Relaxed structures: RbCuMnS2

Biaxial strain was applied to RbCuMnS2 in the (001) plane. Positive strain is tensile. The atoms and the rest of the lattice relaxed, so that the only stress is the imposed one.

RbCuMnS2 (I-4m2), spin-polarized, relaxed in PBE (VASP):
{"group": "I-4m2", "cell": {"a": 4.0, "c": 13.835}, "sites": [["Cu", "2d", 0, 0.5, 0.75], ["Mn", "2c", 0, 0.5, 0.25], ["Rb", "2a", 0, 0, 0], ["S", "4e", 0, 0, 0.3491]]}

RbCuMnS2 (I-4m2), -1.5% biaxial strain in the (001) plane, spin-polarized, relaxed in PBE (VASP):
{"group": "I-4m2", "cell": {"a": 3.94, "c": 13.986}, "sites": [["Cu", "2d", 0, 0.5, 0.75], ["Mn", "2c", 0, 0.5, 0.25], ["Rb", "2a", 0, 0, 0], ["S", "4e", 0, 0, 0.3501]]}

RbCuMnS2 (I-4m2), -3% biaxial strain in the (001) plane, spin-polarized, relaxed in PBE (VASP):
{"group": "I-4m2", "cell": {"a": 3.88, "c": 14.139}, "sites": [["Cu", "2d", 0, 0.5, 0.75], ["Mn", "2c", 0, 0.5, 0.25], ["Rb", "2a", 0, 0, 0], ["S", "4e", 0, 0, 0.351]]}

RbCuMnS2 (I-4m2), -4.5% biaxial strain in the (001) plane, spin-polarized, relaxed in PBE (VASP):
{"group": "I-4m2", "cell": {"a": 3.82, "c": 14.299}, "sites": [["Cu", "2d", 0, 0.5, 0.75], ["Mn", "2c", 0, 0.5, 0.25], ["Rb", "2a", 0, 0, 0], ["S", "4e", 0, 0, 0.3519]]}

RbCuMnS2 (I-4m2), -4.5% biaxial strain in the (001) plane, other dimensions held, spin-polarized, relaxed in PBE (VASP):
{"group": "I-4m2", "cell": {"a": 3.82, "c": 13.836}, "sites": [["Cu", "2d", 0, 0.5, 0.75], ["Mn", "2c", 0, 0.5, 0.25], ["Rb", "2a", 0, 0, 0], ["S", "4e", 0, 0, 0.3541]]}
